Relaxed structures from a DFT study of Cl on Te's site in Sb2Te3 (R-3m)

They can include metastable forms and reference structures, such as a clean host or a free molecule. Learned potentials proposed many of the starting structures, and made any amorphous part.

A periodic cell (ClSb20Te29, charge +1), relaxed in r2SCAN+rVV10:
50
Lattice="10.7161 -3.7122 0 -4.2864 2.4748 -10.3073 0 14.8487 0" pbc="T T T"
Te -0.005 2.472 -10.305
Sb 2.145 1.25 -8.357
Sb 4.264 4.94 -8.376
Sb 2.176 8.643 -8.359
Sb -2.118 8.658 -8.382
Sb -0.016 12.374 -8.393
Sb -0.011 4.939 -8.333
Sb 6.434 8.646 -8.343
Sb 4.276 12.349 -8.308
Sb -2.133 16.087 -8.302
Sb 6.424 1.274 -8.25
Te 6.406 3.684 -6.657
Te 4.278 7.42 -6.654
Te 0.004 7.452 -6.662
Te -2.147 11.129 -6.662
Te 2.162 11.182 -6.679
Te -0.077 14.899 -6.658
Te 4.243 0.017 -6.599
Te -2.154 3.74 -6.606
Te 2.118 3.729 -6.65
Te 6.412 11.139 -6.627
Te 6.503 -1.292 -3.659
Te 0.021 2.469 -3.688
Te 8.577 2.481 -3.654
Te 2.151 6.189 -3.666
Te 6.428 6.158 -3.655
Te 0.026 9.926 -3.663
Te 4.316 9.881 -3.665
Te 8.588 9.868 -3.713
Te 2.187 13.594 -3.713
Te 4.266 2.423 -3.64
Sb 0.009 12.339 -2.065
Sb 8.563 -2.479 -2.017
Sb 2.153 1.252 -2.002
Sb -0.002 4.961 -1.976
Sb 4.254 4.963 -1.965
Sb 6.445 8.674 -1.981
Sb 4.287 12.359 -1.953
Sb 6.443 1.228 -1.931
Sb 8.547 4.952 -1.941
Sb 2.165 8.673 -1.948
Te 8.574 -0.009 -0.009
Te 2.126 3.699 -0.006
Te 6.423 3.71 -0.008
Te 0.001 7.424 -0.005
Te 4.295 7.423 -0.004
Te 8.593 7.436 -0.002
Te 2.142 11.143 -0.003
Te 6.436 11.137 -0.011
Cl 0.003 14.843 -0.029

A periodic cell (ClSb20Te29, charge -1), relaxed in r2SCAN+rVV10:
50
Lattice="10.7161 -3.7122 0 -4.2864 2.4748 -10.3073 0 14.8487 0" pbc="T T T"
Te -2.135 6.166 -10.301
Te 2.144 6.199 -10.3
Te -4.279 9.935 -10.303
Te -2.179 13.753 -10.304
Te -0.024 2.487 -10.236
Sb 2.182 8.678 -8.374
Sb 6.44 8.69 -8.365
Sb -0.052 12.529 -8.38
Sb 2.122 1.222 -8.319
Sb 4.375 4.87 -8.305
Sb 0.109 5.003 -8.339
Sb -2.201 8.639 -8.309
Sb 4.253 12.381 -8.26
Sb 6.663 0.598 -8.217
Sb -2.494 1.687 -8.143
Te 4.29 7.486 -6.686
Te -2.166 11.186 -6.68
Te 2.14 11.175 -6.704
Te 2.183 3.748 -6.616
Te 6.41 3.781 -6.626
Te 0.016 7.476 -6.65
Te 6.348 11.189 -6.569
Te 0.055 14.855 -6.627
Te 4.332 0.019 -6.548
Te -2 3.879 -6.307
Te 8.557 9.881 -3.799
Te 2.197 13.598 -3.789
Te 6.411 -1.232 -3.702
Te 0.085 2.48 -3.711
Te 6.42 6.206 -3.668
Te 0.011 9.858 -3.742
Te 4.326 2.456 -3.63
Te 8.579 2.488 -3.588
Te 2.163 6.227 -3.63
Te 4.289 9.944 -3.64
Sb -0.026 12.342 -2.205
Sb 8.533 -2.47 -2.142
Sb 2.212 1.267 -2.07
Sb 8.53 5.002 -1.978
Sb 6.362 8.64 -1.961
Sb 0.005 4.957 -1.949
Sb 4.228 4.953 -1.903
Sb 2.153 8.717 -1.907
Sb 4.236 12.41 -1.937
Sb 6.475 1.17 -1.802
Cl -0.149 14.733 -0.622
Te 8.636 -0.052 -0.012
Te 4.286 7.47 -0.037
Te 8.586 7.481 -0.018
Te 6.452 11.19 -0.006

A periodic cell (ClSb20Te29, charge +1), relaxed in r2SCAN+rVV10:
50
Lattice="10.7161 -3.7122 0 -4.2864 2.4748 -10.3073 0 14.8487 0" pbc="T T T"
Te -0.003 2.476 -10.278
Te 4.309 2.476 -10.269
Sb -2.14 8.659 -8.378
Sb 0.002 12.356 -8.367
Sb 4.31 12.359 -8.383
Sb 2.184 1.218 -8.334
Sb 6.438 1.252 -8.318
Sb -0.027 4.945 -8.304
Sb 4.286 4.919 -8.311
Sb 6.386 8.612 -8.329
Sb 2.122 8.72 -8.285
Sb -2.078 16.077 -8.28
Te 6.416 11.123 -6.68
Te -2.166 11.151 -6.657
Te 4.309 -0.036 -6.617
Te -2.173 3.704 -6.593
Te 2.133 3.718 -6.622
Te 6.425 3.73 -6.634
Te -0.023 7.459 -6.624
Te 4.254 7.457 -6.62
Te 2.122 11.173 -6.636
Te -0.01 14.841 -6.628
Te 0.018 9.861 -3.755
Te 0.02 2.431 -3.677
Te 4.349 2.447 -3.672
Te 8.574 2.435 -3.681
Te 2.144 6.134 -3.749
Te 6.443 6.176 -3.724
Te 4.298 9.912 -3.684
Te 8.568 9.916 -3.692
Te 2.173 13.596 -3.693
Cl 6.486 -1.184 -3.315
Sb -0.029 12.353 -2.069
Sb 2.179 1.244 -2.004
Sb 0.004 4.945 -2.006
Sb 4.264 4.96 -2.027
Sb 8.578 4.961 -2.046
Sb 2.125 8.628 -2.04
Sb 6.427 8.667 -2.009
Sb 8.679 -2.516 -1.869
Sb 4.203 12.317 -1.884
Sb 6.427 1.369 -1.835
Te 2.158 11.149 -0.094
Te -0.018 14.856 -0.077
Te 2.154 3.702 -0.01
Te 6.434 3.715 -0.041
Te 0.009 7.418 -0.046
Te 4.281 7.421 -0.029
Te 8.58 7.419 -0.047
Te 6.423 11.13 -0.007

A periodic cell (ClSb20Te29, charge -1), relaxed in r2SCAN+rVV10:
50
Lattice="10.7161 -3.7122 0 -4.2864 2.4748 -10.3073 0 14.8487 0" pbc="T T T"
Te 2.161 6.14 -10.262
Te -2.096 6.168 -10.278
Te -4.272 9.901 -10.304
Te 0.009 9.898 -10.3
Te 4.393 2.573 -10.168
Sb -2.187 16.125 -8.466
Sb 2.127 8.633 -8.404
Sb 4.241 12.406 -8.384
Sb 2.141 1.247 -8.278
Sb 0.061 4.907 -8.308
Sb -2.078 8.672 -8.332
Sb 6.476 8.679 -8.333
Sb 0.048 12.409 -8.35
Sb 6.501 1.215 -8.201
Sb 4.339 5.02 -8.181
Te 6.43 11.123 -6.731
Te 2.113 11.17 -6.654
Te -0.03 14.89 -6.659
Te 4.258 0.012 -6.614
Te -2.158 3.67 -6.568
Te 6.463 3.75 -6.563
Te -0.005 7.437 -6.623
Te 4.283 7.512 -6.579
Te -2.138 11.181 -6.646
Te 2.145 3.743 -6.549
Cl 5.722 -1.583 -3.968
Te 2.217 6.14 -3.692
Te 6.479 6.181 -3.661
Te -0.007 9.9 -3.667
Te 4.254 9.871 -3.698
Te 2.045 13.614 -3.7
Te 4.432 2.398 -3.609
Te 8.644 2.423 -3.616
Te 0.031 2.502 -3.617
Te 8.543 10.053 -3.612
Sb 4.155 12.354 -2.092
Sb 4.369 4.866 -1.966
Sb 0.116 5.004 -1.957
Sb 8.59 4.954 -1.969
Sb 2.114 8.654 -1.994
Sb 6.458 8.735 -1.975
Sb -0.105 12.476 -1.989
Sb 8.505 -2.045 -1.922
Sb 6.743 0.91 -1.937
Sb 2.24 1.265 -1.948
Te 2.135 11.137 -0.074
Te 10.676 -3.633 -0.017
Te 4.342 0.001 -0.012
Te 8.537 7.439 -0.01
Te 6.418 11.197 -0.015

A periodic cell (ClSb38Te56, charge +1), relaxed in r2SCAN+rVV10:
95
Lattice="-4.2864 9.8991 -10.3073 -15.0026 3.7122 0 -4.2864 12.3739 10.3073" pbc="T T T"
Sb -12.861 12.402 -8.369
Sb -17.134 12.355 -8.301
Sb -8.577 12.354 -8.336
Te -10.735 11.143 -6.669
Te -15.058 11.165 -6.691
Te -8.578 14.848 -6.664
Te -12.864 14.852 -6.658
Te -4.281 7.404 -6.644
Te -6.44 11.136 -6.632
Te -17.136 14.851 -6.633
Te -4.296 9.896 -3.652
Te -15.006 13.623 -3.653
Te -10.76 6.166 -3.631
Te -6.427 6.17 -3.626
Te -17.15 9.907 -3.646
Te -12.863 9.907 -3.64
Te -8.594 9.9 -3.631
Te -10.715 13.626 -3.648
Te -6.435 13.63 -3.64
Te -17.149 17.321 -3.649
Te -12.862 17.32 -3.641
Te -8.571 17.379 -3.618
Sb -12.833 4.977 -1.996
Sb -14.996 8.671 -1.957
Sb -6.435 8.673 -1.967
Sb -17.13 12.389 -1.97
Sb -12.859 12.378 -1.98
Sb -8.557 12.396 -1.967
Sb -19.283 16.081 -1.971
Sb -15 16.103 -1.964
Sb -17.13 19.805 -1.977
Sb -12.845 19.801 -1.961
Sb -8.566 19.785 -2.025
Sb -8.544 4.933 -1.936
Sb -4.252 4.984 -1.934
Sb -10.719 8.69 -1.923
Sb -10.735 16.088 -1.934
Sb -6.392 16.099 -1.931
Te -10.719 3.714 0.002
Te -6.429 3.708 0.005
Te -2.14 3.704 0.005
Te -12.868 7.426 0
Te -8.58 7.418 0.004
Te -4.291 7.428 0.001
Te -15.003 11.139 -0.004
Te -10.722 11.139 -0.001
Te -6.431 11.134 -0.003
Te -12.854 14.848 0.003
Te -8.573 14.847 0.005
Te -17.146 14.852 0.003
Te -19.286 18.557 0
Te -14.996 18.568 -0.003
Te -10.709 18.561 0.002
Te -21.436 22.283 -0.004
Te -17.148 22.278 -0.003
Te -12.857 22.271 0.001
Sb -17.185 9.887 1.931
Sb -12.84 9.899 1.935
Sb -12.858 17.294 1.924
Sb -19.325 21.001 1.933
Sb -15.034 21.054 1.936
Sb -15.011 6.202 2.029
Sb -10.732 6.186 1.962
Sb -6.446 6.181 1.978
Sb -8.576 9.883 1.965
Sb -4.294 9.905 1.971
Sb -15.018 13.591 1.968
Sb -10.717 13.608 1.982
Sb -6.446 13.596 1.972
Sb -17.142 17.313 1.968
Sb -8.581 17.315 1.958
Sb -10.745 21.008 2.002
Te -15.005 8.606 3.62
Te -10.714 8.666 3.644
Te -6.428 8.665 3.65
Te -17.142 12.356 3.64
Te -12.861 12.36 3.649
Te -14.984 16.086 3.632
Te -10.714 16.078 3.641
Te -6.427 16.078 3.646
Te -17.15 19.816 3.627
Te -12.817 19.82 3.633
Te -8.57 12.363 3.654
Te -19.28 16.09 3.653
Te -6.439 11.135 6.633
Te -17.138 14.852 6.637
Te -19.294 18.582 6.645
Te -14.998 11.138 6.663
Te -10.713 11.134 6.658
Te -12.842 14.844 6.669
Te -8.519 14.821 6.691
Sb -14.999 13.632 8.336
Sb -6.441 13.63 8.302
Sb -10.715 13.585 8.37
Cl -4.286 12.373 10.295

A periodic cell (ClSb38Te56, charge -1), relaxed in r2SCAN+rVV10:
95
Lattice="-4.2864 9.8991 -10.3073 -15.0026 3.7122 0 -4.2864 12.3739 10.3073" pbc="T T T"
Sb -8.573 12.36 -8.388
Sb -12.976 12.357 -8.272
Sb -6.466 8.629 -8.185
Sb -17.632 12.784 -8.154
Sb -19.175 15.396 -8.16
Te -10.689 11.149 -6.707
Te -8.513 14.817 -6.676
Te -12.837 14.877 -6.664
Te -14.962 11.114 -6.616
Te -4.339 7.411 -6.542
Te -6.448 11.072 -6.522
Te -16.982 14.942 -6.375
Te -10.698 6.199 -3.656
Te -4.257 9.92 -3.66
Te -12.846 17.321 -3.661
Te -8.546 17.307 -3.694
Te -6.427 6.169 -3.57
Te -17.126 9.907 -3.622
Te -12.802 9.886 -3.609
Te -8.579 9.893 -3.592
Te -14.951 13.597 -3.636
Te -10.696 13.608 -3.645
Te -6.409 13.675 -3.614
Te -17.137 17.384 -3.649
Sb -8.556 19.782 -2.163
Sb -12.809 4.993 -2.079
Sb -14.999 8.675 -1.952
Sb -6.34 8.659 -2.014
Sb -12.808 12.345 -1.965
Sb -8.538 12.341 -1.976
Sb -17.112 12.384 -1.961
Sb -14.993 16.111 -1.978
Sb -10.708 16.103 -1.965
Sb -12.828 19.817 -1.993
Sb -17.127 19.852 -1.972
Sb -8.59 4.937 -1.881
Sb -19.304 16.167 -1.947
Sb -6.411 16.201 -1.86
Sb -4.216 4.929 -1.847
Sb -10.761 8.665 -1.824
Te -2.052 3.617 -0.027
Te -10.772 3.737 0.03
Te -6.383 3.7 0.017
Te -12.879 7.405 0.024
Te -4.25 7.426 -0.01
Te -14.982 11.131 -0.01
Te -10.683 11.148 0.004
Te -6.398 11.156 0.001
Te -17.123 14.862 -0.009
Te -12.843 14.857 -0.021
Te -8.55 14.888 0.013
Te -19.271 18.59 -0.025
Te -14.981 18.585 -0.049
Te -10.684 18.602 -0.033
Te -17.143 22.312 -0.01
Te -12.79 22.272 -0.033
Te -21.471 22.403 -0.014
Te -8.538 7.433 0.059
Sb -10.648 6.227 1.875
Sb -15.032 13.594 1.944
Sb -6.427 13.613 1.919
Sb -17.147 17.325 1.944
Sb -12.854 17.297 1.857
Sb -8.55 17.313 1.881
Sb -15.029 21.078 1.892
Sb -6.393 6.171 1.968
Sb -17.066 9.798 1.958
Sb -12.945 9.833 2.034
Sb -8.586 9.921 1.973
Sb -4.267 9.892 1.958
Sb -10.749 13.613 1.994
Sb -19.334 21.131 1.993
Te -10.687 8.677 3.646
Te -6.388 8.664 3.64
Te -17.125 12.344 3.608
Te -8.55 12.407 3.64
Te -19.257 16.109 3.63
Te -14.974 16.1 3.586
Te -10.713 16.114 3.586
Te -6.419 16.115 3.63
Te -17.133 19.83 3.58
Te -12.873 19.792 3.637
Te -14.996 8.688 3.671
Te -12.846 12.408 3.651
Te -6.463 11.122 6.513
Te -10.703 11.164 6.649
Te -17.094 14.868 6.574
Te -8.608 14.896 6.605
Te -19.262 18.627 6.565
Te -14.999 11.196 6.678
Te -12.828 14.883 6.697
Sb -6.458 13.662 8.136
Sb -14.986 13.637 8.338
Sb -10.674 13.614 8.363
Cl -4.406 12.327 9.636

A periodic cell (ClSb38Te56, charge +1), relaxed in r2SCAN+rVV10:
95
Lattice="-4.2864 9.8991 -10.3073 -15.0026 3.7122 0 -4.2864 12.3739 10.3073" pbc="T T T"
Sb -12.857 12.405 -8.359
Sb -17.14 12.364 -8.282
Sb -8.574 12.36 -8.313
Te -15.069 11.168 -6.667
Te -4.294 7.407 -6.593
Te -10.744 11.144 -6.629
Te -6.448 11.142 -6.588
Te -17.143 14.854 -6.593
Te -12.865 14.853 -6.625
Te -8.577 14.859 -6.625
Te -6.429 6.168 -3.675
Te -17.147 9.904 -3.673
Te -12.866 9.906 -3.682
Te -8.588 9.89 -3.681
Te -4.29 9.899 -3.69
Te -15.001 13.616 -3.686
Te -10.709 13.628 -3.683
Te -6.433 13.628 -3.677
Te -17.143 17.317 -3.686
Te -12.858 17.32 -3.676
Te -10.763 6.16 -3.639
Te -8.569 17.389 -3.642
Sb -12.844 4.965 -2.026
Sb -15.003 8.665 -1.973
Sb -6.444 8.665 -1.995
Sb -17.137 12.386 -1.982
Sb -12.861 12.372 -2
Sb -8.564 12.389 -1.993
Sb -19.29 16.074 -1.987
Sb -15.006 16.094 -1.98
Sb -17.141 19.795 -1.996
Sb -12.856 19.795 -1.978
Sb -8.571 19.79 -2.034
Sb -8.55 4.924 -1.948
Sb -4.261 4.98 -1.947
Sb -10.726 8.684 -1.936
Sb -10.739 16.086 -1.944
Sb -6.4 16.093 -1.939
Te -10.729 3.712 -0.004
Te -6.429 3.71 0.009
Te -2.143 3.701 0.003
Te -12.869 7.416 -0.002
Te -8.579 7.423 0.002
Te -4.292 7.429 0
Te -15.003 11.144 -0.005
Te -10.72 11.14 -0.002
Te -6.43 11.13 -0.005
Te -12.856 14.846 0.004
Te -8.574 14.842 0.006
Te -17.147 14.855 0.005
Te -19.285 18.558 0.002
Te -14.997 18.563 -0.002
Te -10.709 18.57 0.004
Te -21.433 22.285 -0.001
Te -17.148 22.276 -0.008
Te -12.848 22.274 0.005
Sb -17.177 9.893 1.939
Sb -12.836 9.901 1.945
Sb -12.851 17.3 1.937
Sb -19.315 21.005 1.948
Sb -15.026 21.062 1.948
Sb -15.005 6.197 2.036
Sb -10.721 6.191 1.979
Sb -6.435 6.191 1.997
Sb -8.571 9.892 1.982
Sb -4.286 9.912 1.988
Sb -15.013 13.597 1.994
Sb -10.715 13.613 2.001
Sb -6.439 13.6 1.983
Sb -17.132 17.321 1.996
Sb -8.574 17.32 1.974
Sb -10.734 21.019 2.03
Te -15.008 8.596 3.643
Te -12.814 19.827 3.641
Te -10.718 8.666 3.678
Te -6.432 8.669 3.687
Te -17.144 12.358 3.678
Te -12.867 12.358 3.684
Te -8.575 12.37 3.687
Te -19.286 16.087 3.691
Te -14.989 16.095 3.682
Te -10.711 16.079 3.683
Te -6.429 16.081 3.673
Te -17.147 19.817 3.675
Te -15.001 11.128 6.626
Te -10.712 11.133 6.626
Te -6.434 11.132 6.594
Te -17.128 14.846 6.589
Te -12.833 14.842 6.629
Te -19.283 18.578 6.596
Te -8.508 14.818 6.668
Sb -15.002 13.627 8.313
Sb -6.436 13.621 8.283
Sb -10.719 13.581 8.36
Cl -4.286 12.374 10.298

A periodic cell (ClSb38Te56, charge -1), relaxed in r2SCAN+rVV10:
95
Lattice="-4.2864 9.8991 -10.3073 -15.0026 3.7122 0 -4.2864 12.3739 10.3073" pbc="T T T"
Sb -8.555 12.361 -8.361
Sb -12.954 12.366 -8.264
Sb -6.454 8.636 -8.171
Sb -17.624 12.791 -8.159
Sb -19.155 15.423 -8.172
Te -10.688 11.15 -6.659
Te -14.964 11.12 -6.585
Te -8.522 14.813 -6.637
Te -12.833 14.862 -6.615
Te -4.35 7.427 -6.5
Te -6.437 11.075 -6.498
Te -17.013 14.924 -6.332
Te -17.111 9.9 -3.663
Te -12.8 9.885 -3.665
Te -4.258 9.904 -3.678
Te -14.95 13.594 -3.683
Te -10.687 13.614 -3.691
Te -6.403 13.668 -3.656
Te -12.842 17.323 -3.7
Te -8.546 17.306 -3.725
Te -17.138 17.387 -3.681
Te -10.704 6.191 -3.646
Te -6.432 6.157 -3.623
Te -8.577 9.89 -3.648
Sb -8.565 19.778 -2.16
Sb -12.828 4.974 -2.096
Sb -6.377 8.641 -2.028
Sb -14.998 8.659 -1.978
Sb -12.812 12.347 -1.996
Sb -8.547 12.345 -2.002
Sb -17.119 12.371 -1.975
Sb -15.001 16.1 -2.002
Sb -10.714 16.099 -1.986
Sb -19.31 16.158 -1.967
Sb -17.143 19.85 -1.992
Sb -12.844 19.816 -2.015
Sb -8.604 4.92 -1.899
Sb -4.224 4.922 -1.872
Sb -10.778 8.664 -1.851
Sb -6.417 16.193 -1.887
Te -2.06 3.637 -0.033
Te -10.788 3.736 0.029
Te -6.383 3.7 0.022
Te -12.873 7.375 0.022
Te -4.255 7.426 -0.012
Te -14.971 11.124 -0.011
Te -10.687 11.15 0.006
Te -6.407 11.162 0.001
Te -17.122 14.859 -0.005
Te -12.841 14.854 -0.024
Te -8.554 14.895 0.016
Te -19.273 18.592 -0.021
Te -14.984 18.585 -0.047
Te -10.685 18.602 -0.042
Te -17.148 22.319 -0.013
Te -12.8 22.283 -0.039
Te -21.459 22.394 -0.011
Te -8.55 7.426 0.062
Sb -10.651 6.215 1.924
Sb -6.415 13.626 1.943
Sb -12.836 17.308 1.879
Sb -8.549 17.337 1.909
Sb -15.01 21.088 1.909
Sb -6.386 6.176 1.997
Sb -17.056 9.809 1.987
Sb -12.916 9.834 2.041
Sb -8.574 9.925 1.993
Sb -4.261 9.894 1.977
Sb -15.014 13.607 1.967
Sb -10.733 13.623 2.013
Sb -17.13 17.343 1.97
Sb -19.316 21.148 2.02
Te -17.13 12.357 3.649
Te -14.971 16.115 3.637
Te -10.716 16.122 3.639
Te -17.118 19.831 3.633
Te -12.871 19.797 3.635
Te -14.996 8.691 3.701
Te -10.69 8.679 3.691
Te -6.395 8.662 3.682
Te -12.851 12.395 3.679
Te -8.557 12.414 3.679
Te -19.264 16.105 3.667
Te -6.433 16.13 3.662
Te -6.445 11.128 6.492
Te -17.098 14.855 6.527
Te -19.262 18.61 6.522
Te -14.993 11.194 6.634
Te -10.707 11.165 6.606
Te -12.832 14.884 6.645
Te -8.59 14.89 6.58
Sb -6.455 13.645 8.14
Sb -15 13.641 8.313
Sb -10.688 13.618 8.342
Cl -4.403 12.321 9.647

A periodic cell (ClSb20Te29, charge +1), relaxed in HSE06:
50
Lattice="10.7161 -3.7122 0 -4.2864 2.4748 -10.3073 0 14.8487 0" pbc="T T T"
Te 0.005 2.475 -10.305
Sb 2.15 1.252 -8.367
Sb 4.265 4.939 -8.382
Sb 2.184 8.635 -8.363
Sb -2.109 8.658 -8.387
Sb -0.018 12.369 -8.401
Sb 6.423 1.27 -8.254
Sb -0.01 4.939 -8.337
Sb 6.433 8.64 -8.35
Sb 4.277 12.343 -8.309
Sb -2.131 16.08 -8.302
Te 2.12 3.726 -6.68
Te 6.407 3.662 -6.688
Te 0.008 7.447 -6.69
Te 4.284 7.418 -6.678
Te -2.149 11.125 -6.692
Te 6.41 11.126 -6.652
Te 2.18 11.175 -6.706
Te -0.083 14.904 -6.693
Te 4.25 0.012 -6.631
Te -2.151 3.741 -6.632
Te 0.019 2.483 -3.664
Te 8.581 9.87 -3.683
Te 2.18 13.598 -3.683
Te 6.512 -1.294 -3.628
Te 4.251 2.432 -3.612
Te 8.581 2.482 -3.628
Te 2.147 6.188 -3.642
Te 6.424 6.161 -3.63
Te 0.024 9.946 -3.632
Te 4.312 9.884 -3.637
Sb 0.008 12.342 -2.062
Sb 8.564 -2.471 -2.014
Sb 2.152 1.262 -2.004
Sb -0.003 4.966 -1.967
Sb 4.247 4.971 -1.96
Sb 6.44 8.672 -1.977
Sb 6.449 1.236 -1.92
Sb 8.539 4.949 -1.935
Sb 2.165 8.671 -1.943
Sb 4.284 12.357 -1.945
Te 8.567 -0.001 -0.008
Te 2.129 3.707 -0.006
Te 6.426 3.711 -0.008
Te 0.001 7.423 -0.004
Te 4.291 7.423 -0.002
Te 8.588 7.428 -0.001
Te 2.15 11.134 -0.002
Te 6.426 11.133 -0.012
Cl 0.004 14.844 -0.026

A periodic cell (ClSb20Te29, charge -1), relaxed in HSE06:
50
Lattice="10.7161 -3.7122 0 -4.2864 2.4748 -10.3073 0 14.8487 0" pbc="T T T"
Te -4.275 9.939 -10.303
Te -2.159 13.725 -10.303
Te -0.009 2.493 -10.238
Sb 0.127 5.011 -8.363
Sb 2.207 8.684 -8.381
Sb 6.442 8.678 -8.388
Sb -0.073 12.535 -8.388
Sb 2.098 1.205 -8.335
Sb 4.379 4.877 -8.307
Sb -2.2 8.64 -8.32
Sb 6.648 0.546 -8.199
Sb 4.254 12.352 -8.236
Sb -2.514 1.709 -8.127
Te 2.182 3.757 -6.652
Te 6.426 3.81 -6.658
Te 0.03 7.483 -6.696
Te 4.292 7.488 -6.717
Te -2.152 11.192 -6.71
Te 2.145 11.161 -6.72
Te 4.317 -0.021 -6.582
Te 6.358 11.2 -6.579
Te 0.086 14.834 -6.629
Te -1.993 3.867 -6.317
Te 8.556 9.896 -3.769
Te 2.219 13.583 -3.763
Te 6.42 -1.228 -3.658
Te 0.058 2.489 -3.693
Te 0.005 9.862 -3.715
Te 4.294 2.462 -3.627
Te 8.572 2.5 -3.574
Te 2.151 6.235 -3.6
Te 6.42 6.22 -3.618
Te 4.304 9.94 -3.607
Sb -0.019 12.36 -2.226
Sb 8.52 -2.478 -2.115
Sb 2.198 1.281 -2.107
Sb 8.53 5.003 -1.983
Sb -0.005 4.962 -1.939
Sb 4.192 4.951 -1.886
Sb 6.362 8.633 -1.934
Sb 2.16 8.717 -1.888
Sb 4.253 12.395 -1.922
Sb 6.475 1.176 -1.785
Cl -0.134 14.738 -0.633
Te 4.288 7.464 -0.051
Te 8.621 -0.017 -0.021
Te 2.134 3.695 -0.015
Te 6.42 3.732 -0.004
Te 8.609 7.47 -0.01
Te 6.441 11.191 -0.008

A periodic cell (ClSb20Te29, net moment 1 μB), relaxed in HSE06:
50
Lattice="10.7161 -3.7122 0 -4.2864 2.4748 -10.3073 0 14.8487 0" pbc="T T T"
Te 0.003 2.474 -10.301
Te -2.138 13.618 -10.305
Sb 2.148 1.249 -8.372
Sb 4.272 4.937 -8.384
Sb 2.187 8.64 -8.372
Sb 6.432 8.645 -8.357
Sb -2.107 8.662 -8.391
Sb -0.017 12.371 -8.409
Sb 6.428 1.265 -8.262
Sb -0.003 4.941 -8.347
Sb 4.276 12.343 -8.304
Sb -2.129 16.088 -8.312
Te 2.12 3.728 -6.694
Te 6.407 3.659 -6.702
Te 4.281 7.411 -6.691
Te 0.01 7.456 -6.701
Te -2.147 11.126 -6.704
Te 6.409 11.125 -6.661
Te 2.176 11.177 -6.718
Te -0.091 14.907 -6.708
Te 4.246 0.015 -6.64
Te -2.154 3.747 -6.646
Te 0.022 2.483 -3.654
Te 8.586 9.863 -3.671
Te 2.184 13.595 -3.676
Te 6.52 -1.299 -3.61
Te 4.254 2.432 -3.599
Te 8.578 2.483 -3.614
Te 2.15 6.196 -3.629
Te 6.421 6.153 -3.617
Te 0.025 9.948 -3.618
Te 4.312 9.881 -3.624
Sb 0.004 12.345 -2.055
Sb 8.56 -2.48 -2.006
Sb 2.153 1.263 -2.009
Sb -0.002 4.963 -1.96
Sb 4.243 4.968 -1.951
Sb 6.434 8.669 -1.97
Sb 6.447 1.235 -1.912
Sb 8.538 4.948 -1.928
Sb 2.159 8.672 -1.938
Sb 4.284 12.361 -1.943
Te 8.569 -0.009 -0.013
Te 2.125 3.701 -0.006
Te 6.424 3.709 -0.007
Te 0.001 7.423 -0.005
Te 4.293 7.425 -0.004
Te 8.592 7.434 -0.003
Te 6.428 11.134 -0.016
Cl 0.002 14.844 -0.022

A periodic cell (ClSb20Te29, charge +1), relaxed in DD-RSH-CAM:
50
Lattice="10.7161 -3.7122 0 -4.2864 2.4748 -10.3073 0 14.8487 0" pbc="T T T"
Te 0.001 2.475 -10.305
Sb 2.149 1.251 -8.359
Sb 4.265 4.939 -8.375
Sb 2.181 8.638 -8.356
Sb -2.112 8.658 -8.38
Sb -0.017 12.371 -8.393
Sb -0.01 4.941 -8.331
Sb 6.433 8.642 -8.343
Sb 4.277 12.346 -8.303
Sb -2.132 16.082 -8.296
Sb 6.422 1.272 -8.246
Te 6.406 3.669 -6.653
Te 0.005 7.45 -6.657
Te -2.149 11.126 -6.66
Te 2.173 11.176 -6.674
Te -0.081 14.904 -6.659
Te 4.246 0.012 -6.596
Te -2.154 3.742 -6.599
Te 2.119 3.727 -6.649
Te 4.283 7.418 -6.648
Te 6.408 11.128 -6.62
Te 6.51 -1.295 -3.661
Te 0.02 2.481 -3.695
Te 8.581 2.482 -3.66
Te 2.147 6.188 -3.672
Te 6.427 6.159 -3.662
Te 0.025 9.939 -3.667
Te 4.313 9.884 -3.668
Te 8.583 9.869 -3.716
Te 2.184 13.598 -3.718
Te 4.258 2.431 -3.644
Sb 0.009 12.34 -2.071
Sb 8.565 -2.473 -2.02
Sb 2.152 1.259 -2.01
Sb -0.004 4.965 -1.974
Sb 4.249 4.969 -1.966
Sb 6.44 8.67 -1.984
Sb 4.285 12.358 -1.953
Sb 6.448 1.235 -1.929
Sb 8.542 4.949 -1.942
Sb 2.165 8.67 -1.949
Te 8.572 -0.004 -0.008
Te 2.128 3.704 -0.006
Te 6.423 3.712 -0.008
Te 0.001 7.423 -0.004
Te 4.293 7.422 -0.003
Te 8.59 7.431 -0.002
Te 2.145 11.136 -0.002
Te 6.431 11.134 -0.013
Cl 0.004 14.844 -0.026

A periodic cell (ClSb20Te29, charge -1), relaxed in DD-RSH-CAM:
50
Lattice="10.7161 -3.7122 0 -4.2864 2.4748 -10.3073 0 14.8487 0" pbc="T T T"
Te -4.279 9.935 -10.302
Te -2.171 13.739 -10.303
Te -0.021 2.491 -10.235
Sb 2.195 8.686 -8.374
Sb 6.441 8.685 -8.375
Sb -0.061 12.526 -8.377
Sb 2.11 1.214 -8.319
Sb 4.38 4.877 -8.3
Sb 0.11 5.003 -8.347
Sb -2.198 8.635 -8.315
Sb 6.645 0.588 -8.213
Sb 4.263 12.373 -8.238
Sb -2.486 1.69 -8.14
Te 0.025 7.48 -6.667
Te 4.288 7.484 -6.695
Te -2.158 11.184 -6.686
Te 2.136 11.169 -6.7
Te 2.179 3.755 -6.626
Te 6.419 3.779 -6.633
Te 6.361 11.193 -6.563
Te 0.051 14.854 -6.613
Te 4.318 0.012 -6.549
Te -2 3.874 -6.305
Te 8.554 9.888 -3.793
Te 2.212 13.587 -3.799
Te 6.419 -1.229 -3.691
Te 0.064 2.484 -3.715
Te 0.011 9.856 -3.74
Te 4.316 2.459 -3.643
Te 8.571 2.495 -3.591
Te 2.157 6.233 -3.624
Te 6.415 6.211 -3.648
Te 4.298 9.943 -3.631
Sb -0.017 12.352 -2.224
Sb 8.526 -2.476 -2.121
Sb 2.203 1.271 -2.099
Sb 8.53 5.003 -1.978
Sb 6.369 8.645 -1.95
Sb 0.002 4.958 -1.945
Sb 4.213 4.951 -1.899
Sb 2.156 8.719 -1.898
Sb 4.25 12.406 -1.936
Sb 6.472 1.178 -1.801
Cl -0.131 14.734 -0.633
Te 8.632 -0.041 -0.01
Te 2.133 3.683 -0.005
Te 6.428 3.73 0.001
Te 4.285 7.465 -0.036
Te 8.603 7.483 -0.009
Te 6.444 11.188 -0.006
